Relaxed structures: Cs2NH5

In Cs2NH5, a fraction x of the Cs atoms was replaced by K. Every composition used one cell of 8 atoms with 2 of these sites, and the atoms and the lattice relaxed.

Cs2NH5 (Cm), relaxed in PBEsol (VASP):
{"group": "Cm", "cell": {"a": 10.251, "b": 4.376, "c": 7.022, "beta": 97.89}, "sites": [["Cs", "2a", 0.0037, 0, 0.0036], ["Cs", "2a", 0.2022, 0.5, 0.6055], ["H", "2a", 0.2189, 0.5, 0.0489], ["H", "2a", 0.3424, 0, 0.4132], ["H", "2a", 0.4213, 0, 0.6849], ["H", "4b", 0.2644, 0.1929, 0.2161], ["N", "2a", 0.2628, 0, 0.304]]}

Cs2NH5 (Cm), relaxed in LDA (GPAW):
{"group": "Cm", "cell": {"a": 10.049, "b": 4.305, "c": 6.671, "beta": 96.97}, "sites": [["Cs", "2a", 0.0009, 0, 0.0122], ["Cs", "2a", 0.2029, 0.5, 0.6034], ["H", "2a", 0.2144, 0.5, 0.0538], ["H", "2a", 0.3464, 0, 0.417], ["H", "2a", 0.4215, 0, 0.6861], ["H", "4b", 0.2639, 0.1989, 0.2092], ["N", "2a", 0.2662, 0, 0.3014]]}

Cs2NH5 (Cm), relaxed in r2SCAN (VASP):
{"group": "Cm", "cell": {"a": 10.436, "b": 4.488, "c": 7.089, "beta": 96.09}, "sites": [["Cs", "2a", 0.0025, 0, 0.0089], ["Cs", "2a", 0.2066, 0.5, 0.608], ["H", "2a", 0.2153, 0.5, 0.052], ["H", "2a", 0.3423, 0, 0.4009], ["H", "2a", 0.424, 0, 0.6877], ["H", "4b", 0.2632, 0.1856, 0.2162], ["N", "2a", 0.2629, 0, 0.3023]]}

Cs2NH5 (Cm), relaxed in B3PW91 (VASP):
{"group": "Cm", "cell": {"a": 10.451, "b": 4.492, "c": 7.512, "beta": 98.1}, "sites": [["Cs", "2a", 0.0069, 0, 0.9952], ["Cs", "2a", 0.2035, 0.5, 0.6102], ["H", "2a", 0.2215, 0.5, 0.0416], ["H", "2a", 0.3378, 0, 0.4054], ["H", "2a", 0.4215, 0, 0.684], ["H", "4b", 0.2644, 0.1835, 0.2251], ["N", "2a", 0.2603, 0, 0.3057]]}

CsKNH5 (Cm), relaxed in LDA (GPAW):
{"group": "Cm", "cell": {"a": 9.354, "b": 4.001, "c": 7.125, "beta": 107.82}, "sites": [["Cs", "2a", 0.1635, 0.5, 0.5765], ["H", "2a", 0.2454, 0.5, 0.0314], ["H", "2a", 0.3345, 0, 0.449], ["H", "2a", 0.4037, 0, 0.7083], ["H", "4b", 0.278, 0.2088, 0.224], ["K", "2a", 0.0161, 0, 0.9747], ["N", "2a", 0.2611, 0, 0.3044]]}

CsKNH5 (Cm), relaxed in r2SCAN (VASP):
{"group": "Cm", "cell": {"a": 9.667, "b": 4.157, "c": 7.525, "beta": 107.02}, "sites": [["Cs", "2a", 0.1689, 0.5, 0.585], ["H", "2a", 0.2446, 0.5, 0.0297], ["H", "2a", 0.3311, 0, 0.434], ["H", "2a", 0.4062, 0, 0.7067], ["H", "4b", 0.2766, 0.1972, 0.2294], ["K", "2a", 0.0175, 0, 0.9748], ["N", "2a", 0.2586, 0, 0.3031]]}

CsKNH5 (Cm), relaxed in B3PW91 (VASP):
{"group": "Cm", "cell": {"a": 9.77, "b": 4.238, "c": 7.638, "beta": 105.04}, "sites": [["Cs", "2a", 0.1792, 0.5, 0.5986], ["H", "2a", 0.241, 0.5, 0.0294], ["H", "2a", 0.3312, 0, 0.4234], ["H", "2a", 0.41, 0, 0.7061], ["H", "4b", 0.2729, 0.1931, 0.2268], ["K", "2a", 0.0156, 0, 0.9802], ["N", "2a", 0.2573, 0, 0.3008]]}

K2NH5 (Cm), relaxed in LDA (GPAW):
{"group": "Cm", "cell": {"a": 8.832, "b": 3.842, "c": 6.631, "beta": 97.68}, "sites": [["H", "2a", 0.2235, 0.5, 0.0208], ["H", "2a", 0.3438, 0, 0.432], ["H", "2a", 0.4255, 0, 0.6937], ["H", "4b", 0.2597, 0.2156, 0.2169], ["K", "2a", 0.0116, 0, 0.9906], ["K", "2a", 0.2041, 0.5, 0.6077], ["N", "2a", 0.2524, 0, 0.3135]]}

K2NH5 (Cm), relaxed in r2SCAN (VASP):
{"group": "Cm", "cell": {"a": 9.033, "b": 3.968, "c": 7.032, "beta": 96.69}, "sites": [["H", "2a", 0.2219, 0.5, 0.0206], ["H", "2a", 0.3421, 0, 0.4168], ["H", "2a", 0.4266, 0, 0.6919], ["H", "4b", 0.2588, 0.2051, 0.2246], ["K", "2a", 0.0118, 0, 0.9859], ["K", "2a", 0.2088, 0.5, 0.6141], ["N", "2a", 0.2514, 0, 0.3138]]}

K2NH5 (Cm), relaxed in B3PW91 (VASP):
{"group": "Cm", "cell": {"a": 9.082, "b": 4.023, "c": 7.314, "beta": 97.27}, "sites": [["H", "2a", 0.2234, 0.5, 0.0189], ["H", "2a", 0.341, 0, 0.4146], ["H", "2a", 0.425, 0, 0.6884], ["H", "4b", 0.2594, 0.2016, 0.2296], ["K", "2a", 0.0131, 0, 0.9793], ["K", "2a", 0.2073, 0.5, 0.6175], ["N", "2a", 0.2516, 0, 0.3142]]}
